Relaxed structures: Y7Rh3

One point defect at a time was put into Y7Rh3: Y vacancy (site 1 of 3); Y vacancy (site 2 of 3); O interstitial. The perfect cell has 40 atoms. Its lattice was held, and the atoms relaxed.

Y7Rh3 (P63mc), relaxed in r2SCAN:
{"group": "P6_3mc", "cell": {"a": 9.813, "c": 6.235}, "sites": [["Rh", "6c", 0.1895, 0.3789, 0.2174], ["Y", "2b", "1/3", "2/3", 0.0002], ["Y", "6c", 0.0836, 0.5418, 0.4793], ["Y", "6c", 0.1241, 0.2481, 0.7954]]}

Y7Rh3 (P63mc), relaxed in PBEsol:
{"group": "P6_3mc", "cell": {"a": 9.697, "c": 6.103}, "sites": [["Rh", "6c", 0.1896, 0.3792, 0.7207], ["Y", "2b", "1/3", "2/3", 0.4985], ["Y", "6c", 0.0822, 0.5411, 0.9834], ["Y", "6c", 0.1239, 0.2478, 0.2886]]}

Y7Rh3 (P63mc), relaxed in r2SCAN+D3(BJ)-ATM:
{"group": "P6_3mc", "cell": {"a": 9.778, "c": 6.194}, "sites": [["Rh", "6c", 0.1895, 0.3791, 0.2181], ["Y", "2b", "1/3", "2/3", 0.9991], ["Y", "6c", 0.0832, 0.5416, 0.4811], ["Y", "6c", 0.1239, 0.2477, 0.7933]]}

A neutral Y vacancy (site 1 of 3) in Y7Rh3 (P63mc), 40-atom cell, relaxed in r2SCAN:
{"group": "P3m1", "cell": {"a": 9.813, "c": 12.47}, "sites": [["Rh", "3d", 0.1896, 0.3793, 0.3865], ["Rh", "3d", 0.2274, 0.4548, 0.9199], ["Rh", "3d", 0.3758, 0.1879, 0.6478], ["Rh", "3d", 0.3772, 0.1886, 0.1323], ["Y", "1b", "1/3", "2/3", 0.4972], ["Y", "1c", "2/3", "1/3", 0.2415], ["Y", "1c", "2/3", "1/3", 0.7524], ["Y", "3d", 0.0814, 0.5407, 0.2591], ["Y", "3d", 0.0929, 0.5465, 0.7613], ["Y", "3d", 0.1233, 0.2466, 0.0943], ["Y", "3d", 0.1239, 0.2477, 0.5974], ["Y", "3d", 0.2478, 0.1239, 0.8543], ["Y", "3d", 0.2497, 0.1249, 0.346], ["Y", "3d", 0.533, 0.066, 0.006], ["Y", "3d", 0.542, 0.0841, 0.5136]]}

A neutral Y vacancy (site 1 of 3) in Y7Rh3 (P63mc), 40-atom cell, relaxed in PBEsol:
{"group": "P3m1", "cell": {"a": 9.697, "c": 12.205}, "sites": [["Rh", "3d", 0.1899, 0.3798, 0.3848], ["Rh", "3d", 0.2283, 0.4567, 0.9206], ["Rh", "3d", 0.3762, 0.1881, 0.6464], ["Rh", "3d", 0.378, 0.189, 0.1312], ["Y", "1b", "1/3", "2/3", 0.4976], ["Y", "1c", "2/3", "1/3", 0.2433], ["Y", "1c", "2/3", "1/3", 0.7534], ["Y", "3d", 0.0807, 0.5404, 0.256], ["Y", "3d", 0.0924, 0.5462, 0.7592], ["Y", "3d", 0.1233, 0.2466, 0.0979], ["Y", "3d", 0.1236, 0.2472, 0.5993], ["Y", "3d", 0.2477, 0.1238, 0.857], ["Y", "3d", 0.2496, 0.1248, 0.349], ["Y", "3d", 0.5327, 0.0655, 0.0043], ["Y", "3d", 0.5416, 0.0832, 0.5114]]}

A neutral Y vacancy (site 2 of 3) in Y7Rh3 (P63mc), 40-atom cell, relaxed in r2SCAN:
39
Lattice="9.8125 0 0 -4.9063 8.4979 0 0 0 12.4698" pbc="T T T"
Y 4.939 0.694 0.101
Y 6.775 3.873 0.101
Y 3.124 3.861 0.198
Y 0.021 2.079 1.305
Y 3.116 7.44 1.305
Rh 7.042 1.6 1.7
Rh 2.811 1.568 1.753
Rh 4.953 5.28 1.753
Y 4.861 2.859 3.055
Y 1.83 4.608 3.235
Y -1.896 4.686 3.209
Y -0.1 7.797 3.209
Y 1.783 1.048 4.373
Y 7.919 1.093 4.383
Y 4.89 6.43 4.373
Rh -0.061 3.225 4.812
Rh 2.083 6.938 4.812
Rh -2.126 6.893 5.02
Y 0.003 5.664 6.202
Y 4.858 0.72 6.358
Y 3.066 3.895 6.372
Y 6.711 3.931 6.358
Y 0.001 2.109 7.47
Y 3.081 7.442 7.47
Y -3.081 7.444 7.619
Rh 7.031 1.606 7.947
Rh 2.765 1.659 8.048
Rh 4.852 5.273 8.048
Y 4.943 2.811 9.365
Y -1.785 4.612 9.473
Y 1.886 4.576 9.511
Y 0.02 7.738 9.473
Y 8.008 1.042 10.594
Y 1.852 1.029 10.69
Y 4.941 6.379 10.69
Rh -2.105 6.881 11.023
Rh 0.023 3.2 11.168
Rh 2.146 6.878 11.168
Y 0.027 5.65 12.451

A neutral Y vacancy (site 2 of 3) in Y7Rh3 (P63mc), 40-atom cell, relaxed in PBEsol:
39
Lattice="9.6973 0 0 -4.8487 8.3981 0 0 0 12.2054" pbc="T T T"
Y 4.889 0.676 0.071
Y 6.708 3.826 0.071
Y 3.081 3.82 0.174
Y 0.017 2.061 1.32
Y 3.072 7.353 1.32
Rh 2.776 1.528 1.688
Rh 6.957 1.582 1.659
Rh 4.913 5.231 1.688
Y 4.801 2.827 2.994
Y -1.892 4.641 3.109
Y 1.813 4.552 3.149
Y -0.117 7.716 3.109
Y 1.758 1.038 4.313
Y 7.82 1.084 4.341
Y 4.829 6.357 4.313
Rh -0.068 3.191 4.684
Rh 2.051 6.861 4.684
Rh -2.096 6.809 4.909
Y 0.013 5.591 6.085
Y 4.794 0.693 6.201
Y 3.03 3.849 6.209
Y 6.645 3.9 6.201
Y 0.003 2.083 7.355
Y 3.046 7.354 7.355
Y -3.053 7.362 7.486
Rh 6.947 1.588 7.747
Rh 2.741 1.632 7.864
Rh 4.806 5.209 7.864
Y 4.889 2.776 9.174
Y 1.874 4.517 9.289
Y -1.773 4.556 9.252
Y 0.016 7.655 9.252
Y 7.916 1.028 10.404
Y 1.83 1.012 10.508
Y 4.887 6.307 10.508
Rh -2.075 6.797 10.81
Rh 0.024 3.162 10.911
Rh 2.122 6.797 10.911
Y 0.028 5.583 12.203

A neutral O interstitial in Y7Rh3 (P63mc), 40-atom cell, relaxed in r2SCAN:
{"group": "P3m1", "cell": {"a": 9.813, "c": 12.47}, "sites": [["O", "1a", 0, 0, 0.7397], ["Rh", "3d", 0.1897, 0.3793, 0.3941], ["Rh", "3d", 0.1904, 0.3808, 0.8916], ["Rh", "3d", 0.3795, 0.1898, 0.143], ["Rh", "3d", 0.3861, 0.193, 0.6387], ["Y", "1b", "1/3", "2/3", 0.5005], ["Y", "1b", "1/3", "2/3", 0.9991], ["Y", "1c", "2/3", "1/3", 0.2495], ["Y", "1c", "2/3", "1/3", 0.7525], ["Y", "3d", 0.0817, 0.5409, 0.7594], ["Y", "3d", 0.0842, 0.5421, 0.2601], ["Y", "3d", 0.1199, 0.2398, 0.608], ["Y", "3d", 0.1233, 0.2466, 0.1002], ["Y", "3d", 0.236, 0.118, 0.8446], ["Y", "3d", 0.2478, 0.1239, 0.3544], ["Y", "3d", 0.5405, 0.081, 0.5085], ["Y", "3d", 0.5418, 0.0837, 0.0094]]}

A neutral O interstitial in Y7Rh3 (P63mc), 40-atom cell, relaxed in PBEsol:
{"group": "P3m1", "cell": {"a": 9.697, "c": 12.205}, "sites": [["O", "1a", 0, 0, 0.7413], ["Rh", "3d", 0.1898, 0.3795, 0.3918], ["Rh", "3d", 0.1907, 0.3815, 0.89], ["Rh", "3d", 0.3798, 0.1899, 0.1404], ["Rh", "3d", 0.3861, 0.193, 0.6374], ["Y", "1b", "1/3", "2/3", 0.0006], ["Y", "1b", "1/3", "2/3", 0.5015], ["Y", "1c", "2/3", "1/3", 0.2499], ["Y", "1c", "2/3", "1/3", 0.7535], ["Y", "3d", 0.0801, 0.54, 0.7573], ["Y", "3d", 0.0828, 0.5414, 0.2581], ["Y", "3d", 0.1198, 0.2396, 0.6111], ["Y", "3d", 0.1233, 0.2465, 0.104], ["Y", "3d", 0.2367, 0.1184, 0.8491], ["Y", "3d", 0.2475, 0.1238, 0.3575], ["Y", "3d", 0.54, 0.08, 0.5063], ["Y", "3d", 0.541, 0.0819, 0.0074]]}

A neutral O interstitial in Y7Rh3 (P63mc), 40-atom cell, relaxed in r2SCAN+D3(BJ)-ATM:
{"group": "P3m1", "cell": {"a": 9.778, "c": 12.388}, "sites": [["O", "1a", 0, 0, 0.7396], ["Rh", "3d", 0.1897, 0.3795, 0.3936], ["Rh", "3d", 0.1905, 0.381, 0.8914], ["Rh", "3d", 0.3796, 0.1898, 0.1424], ["Rh", "3d", 0.3861, 0.193, 0.6384], ["Y", "1b", "1/3", "2/3", 0.5012], ["Y", "1b", "1/3", "2/3", 0], ["Y", "1c", "2/3", "1/3", 0.25], ["Y", "1c", "2/3", "1/3", 0.7531], ["Y", "3d", 0.0813, 0.5407, 0.7585], ["Y", "3d", 0.0839, 0.5419, 0.2592], ["Y", "3d", 0.1197, 0.2394, 0.6089], ["Y", "3d", 0.1231, 0.2462, 0.1014], ["Y", "3d", 0.2363, 0.1182, 0.8461], ["Y", "3d", 0.2473, 0.1237, 0.3554], ["Y", "3d", 0.5404, 0.0807, 0.5075], ["Y", "3d", 0.5416, 0.0833, 0.0085]]}
